Monoclinic Hf2Zr2S5Se3 from first principles

This crystal was derived from Hf2Ti2S5Se3 (Pm; itself made from HfS2 by substitution) by replacing Ti by Zr.

Method
HSE06+D3: hybrid DFT (VASP), gave the structure
r2SCAN+D3(BJ): meta-GGA DFT (VASP), relaxed for itself
TM: meta-GGA DFT (VASP), at the HSE06+D3 geometry

Computing times, on virtual CPUs of a shared Intel Xeon server
Method | k-points | One run
HSE06+D3 (VASP) | 2×4×1 | 4.6 min on 12 CPUs
r2SCAN+D3(BJ) (VASP) | 6×10×3 | 3.2 min on 8 CPUs
TM (VASP) | 6×10×3 | 4.5 min on 6 CPUs
One run is the wall time to compute the 12-atom cell from scratch, at fixed geometry with those k-points, plus any analysis of its bands, orbitals and charges, which differs between methods. Semilocal runs correct the energies, forces and stresses of HSE06+D3 (VASP) for a coarse k-mesh, and a single run's time leaves them out.

The formation energy's elemental references include the S8 molecule. HSE06+D3 (VASP): In tests on layered crystals, this functional mostly had a layer's own lattice within 1%, but put the layers 2 to 3% too far apart. TM is Tao and Mo's meta-GGA, which comes from an expansion of the density matrix. TM typically makes a semiconductor's gap 1.0 eV too narrow. The HSE06+D3 k-mesh is coarse, which can put its gap about 0.1 eV off.

Structure
data_Hf2Zr2S5Se3
_symmetry_space_group_name_H-M 'Pm'
_symmetry_Int_Tables_number 6
_cell_length_a 6.37
_cell_length_b 3.68
_cell_length_c 12.314
_cell_angle_alpha 90
_cell_angle_beta 90.62
_cell_angle_gamma 90
loop_
_atom_site_label
_atom_site_fract_x
_atom_site_fract_y
_atom_site_fract_z
S1 0.8291 0.5 0.8875
S2 0.8309 0.5 0.3819
S3 0.1751 0.5 0.6114
S4 0.1632 0.5 0.1153
S5 0.3397 0 0.3816
Zr1 0.006 0 0.4958
Zr2 0.4957 0.5 0.0008
Se1 0.6723 0 0.6265
Se2 0.6666 0 0.1316
Se3 0.324 0 0.8703
Hf1 0.9958 0 0.0015
Hf2 0.5016 0.5 0.4958

Properties
Method | Band gap (eV) | Formation energy (eV/atom) | Volume per atom (Å³) | Harmonic-mean electron mass (m_e)
HSE06+D3 | 1.17 | n/a | 24.06 | n/a
r2SCAN+D3(BJ) | 0.79 | −1.762 | 23.58 | 0.487
TM | 0.56 | n/a | n/a | n/a

In HSE06+D3 the gap is indirect; the valence edge is mainly Se p; the conduction edge is mainly Zr d and Hf d. Local-orbital LDA in the program GPAW disagrees on the band gap, giving 0.26 eV.